Relaxed structures: WMoCr

Films of WMoCr with (11-20) faces were cut to different thicknesses. Each has the bulk's composition, and bare surfaces. The in-plane lattice was held at the bulk's, and all atoms relaxed.

The (11-20) surface of WMoCr (P3m1), 4.3 Å film, relaxed in r2SCAN:
12
Lattice="5.3132 0 0 0 7.4966 0 0 0 15.1517" pbc="T T F"
W 0.003 3.738 6.543
Mo 2.653 3.743 6.478
W 1.732 1.231 6.607
Mo 3.565 6.269 6.597
Cr 4.412 1.248 6.708
Cr 0.883 6.261 6.688
Cr 4.412 4.996 8.444
Cr 0.883 2.513 8.463
W 1.732 4.979 8.545
Mo 3.565 2.521 8.555
W 0.003 7.486 8.608
Mo 2.653 7.491 8.673

The (11-20) surface of WMoCr (P3m1), 4.3 Å film, relaxed in PBEsol:
12
Lattice="5.2842 0 0 0 7.4535 0 0 0 15.1517" pbc="T T F"
W 0.002 3.72 6.544
Mo 2.64 3.721 6.486
W 1.724 1.224 6.604
Mo 3.545 6.231 6.602
Cr 4.386 1.244 6.711
Cr 0.881 6.221 6.695
Cr 4.386 4.971 8.44
Cr 0.881 2.494 8.456
Mo 3.545 2.505 8.55
W 1.724 4.95 8.548
W 0.002 7.446 8.607
Mo 2.64 7.448 8.665

The (11-20) surface of WMoCr (P3m1), 6.5 Å film, relaxed in r2SCAN:
18
Lattice="5.3132 0 0 0 7.4966 0 0 0 17.3033" pbc="T T F"
W 1.708 1.234 6.544
Mo 2.665 3.753 6.492
Mo 3.586 6.277 6.521
Cr 4.438 1.263 6.632
W 0.008 3.745 6.576
Cr 0.833 6.236 6.625
Cr 0.89 2.503 8.652
Mo 3.563 2.5 8.652
W 1.748 4.988 8.652
Cr 4.426 4.975 8.652
Mo 2.651 7.495 8.652
W 5.308 7.489 8.652
Cr 4.438 1.263 10.671
W 0.008 3.745 10.728
Cr 0.833 6.236 10.678
W 1.708 1.234 10.76
Mo 2.665 3.753 10.811
Mo 3.586 6.277 10.783

The (11-20) surface of WMoCr (P3m1), 6.5 Å film, relaxed in PBEsol:
18
Lattice="5.2842 0 0 0 7.4535 0 0 0 17.3033" pbc="T T F"
W 1.705 1.227 6.549
Mo 2.652 3.731 6.51
Mo 3.555 6.237 6.535
Cr 4.408 1.254 6.648
W 0.007 3.724 6.584
Cr 0.841 6.204 6.641
Cr 0.887 2.489 8.652
Mo 3.54 2.487 8.652
Cr 4.398 4.949 8.652
W 1.739 4.959 8.652
W 5.279 7.448 8.652
Mo 2.637 7.452 8.652
Cr 4.408 1.254 10.655
W 0.007 3.724 10.72
Cr 0.841 6.204 10.662
W 1.705 1.227 10.755
Mo 2.652 3.731 10.793
Mo 3.555 6.237 10.769

The (11-20) surface of WMoCr (P3m1), 8.6 Å film, relaxed in r2SCAN:
24
Lattice="5.3132 0 0 0 7.4966 0 0 0 19.455" pbc="T T F"
W 1.71 1.23 6.548
Mo 2.66 3.75 6.481
Mo 3.582 6.28 6.524
Cr 4.435 1.26 6.635
W 0.007 3.743 6.566
Cr 0.841 6.25 6.625
Cr 0.871 2.498 8.632
Mo 3.565 2.497 8.621
W 1.738 4.994 8.616
Cr 4.436 4.988 8.627
Mo 2.655 7.496 8.655
W 5.312 7.492 8.659
W 1.738 1.245 10.839
Cr 4.436 1.24 10.828
Mo 2.655 3.747 10.8
W 5.312 3.743 10.796
Cr 0.871 6.246 10.823
Mo 3.565 6.245 10.834
Cr 0.841 2.502 12.83
Cr 4.435 5.008 12.82
Mo 3.582 2.531 12.931
W 1.71 4.978 12.907
W 0.007 7.491 12.889
Mo 2.66 0.002 12.974

The (11-20) surface of WMoCr (P3m1), 8.6 Å film, relaxed in PBEsol:
24
Lattice="5.2842 0 0 0 7.4535 0 0 0 19.455" pbc="T T F"
Mo 2.645 3.729 6.503
Mo 3.558 6.241 6.542
W 1.707 1.225 6.559
W 0.004 3.723 6.578
Cr 0.841 6.218 6.643
Cr 4.408 1.245 6.651
Cr 0.868 2.482 8.639
Mo 3.543 2.484 8.629
W 1.731 4.964 8.624
Cr 4.409 4.961 8.635
Mo 2.641 7.453 8.666
W 5.282 7.45 8.666
W 1.731 1.238 10.831
Cr 4.409 1.235 10.82
Mo 2.641 3.726 10.789
W 5.282 3.724 10.789
Cr 0.868 6.209 10.816
Mo 3.543 6.21 10.826
Cr 0.841 2.491 12.812
Cr 4.408 4.972 12.804
Mo 3.558 2.514 12.913
W 1.707 4.952 12.896
W 0.004 7.45 12.877
Mo 2.645 0.002 12.952
